Crystal record: In2Al2PSb3 (Pmm2)

The starting structure is that of In4PAs3 (Pmm2), with half of the In replaced by Al and As replaced by Sb in one ordered arrangement.

How was it computed?
Structure relaxed by PBEsol in the program VASP. Relaxed separately: the machine-learned potential MACE-MPA-0.

Computing times, on virtual CPUs of a shared server
Method | k-points | One run
PBEsol (VASP) | 6×3×4 | 2.9 min on 1 CPU
rSCAN (VASP) | 6×3×4 | 5.8 min on 2 CPUs
MACE-MPA-0 | n/a | under 1 s on 1 CPU
One run is the wall time to compute the 8-atom cell from scratch, at fixed geometry with those k-points, plus any analysis of its bands, orbitals and charges, which differs between methods.

The formation energy's elemental references include orthorhombic P.

Where are the atoms?
data_In2Al2PSb3
_symmetry_space_group_name_H-M 'Pmm2'
_symmetry_Int_Tables_number 25
_cell_length_a 4.38
_cell_length_b 8.71
_cell_length_c 6.141
_cell_angle_alpha 90
_cell_angle_beta 90
_cell_angle_gamma 90
loop_
_atom_site_label
_atom_site_fract_x
_atom_site_fract_y
_atom_site_fract_z
Al1 0 0.2717 0.9866
P1 0 0.5 0.7674
In1 0.5 0 0.4882
In2 0.5 0.5 0.5375
Sb1 0.5 0.2623 0.2325
Sb2 0 0 0.7687

Al has 1 P at 2.40 and 3 Sb at 2.66 to 2.72 Å.

What does the calculation predict?
Property | Method and value
Formation energy (eV/atom) | PBEsol gives −0.130, MACE-MPA-0 gives −0.183
Bulk modulus (GPa) | PBEsol gives 53, MACE-MPA-0 gives 51
Shear modulus (GPa) | PBEsol gives 27, MACE-MPA-0 gives 22

What is known of its stability?
At 0 K, PBEsol finds no imaginary vibration at the zone centre.